Relaxed structures: Sn5Ge2Si5

In Sn5Ge2Si5, every Sn atom was replaced by C or Pb. Each began in the structure of Sn5Ge2Si5, and the atoms and the lattice relaxed within its symmetry.

Pb5Ge2Si5 (P3m1), held on the lattice of Sn5Ge2Si5, relaxed in LDA (GPAW):
{"group": "P3m1", "cell": {"a": 4.125, "c": 20.654}, "sites": [["Ge", "1a", 0, 0, 0.2273], ["Ge", "1c", "2/3", "1/3", 0.977], ["Pb", "1a", 0, 0, 0.658], ["Pb", "1b", "1/3", "2/3", 0.3774], ["Pb", "1b", "1/3", "2/3", 0.9302], ["Pb", "1c", "2/3", "1/3", 0.4499], ["Pb", "1c", "2/3", "1/3", 0.5856], ["Si", "1a", 0, 0, 0.1133], ["Si", "1a", 0, 0, 0.7826], ["Si", "1b", "1/3", "2/3", 0.2532], ["Si", "1b", "1/3", "2/3", 0.8055], ["Si", "1c", "2/3", "1/3", 0.09]]}
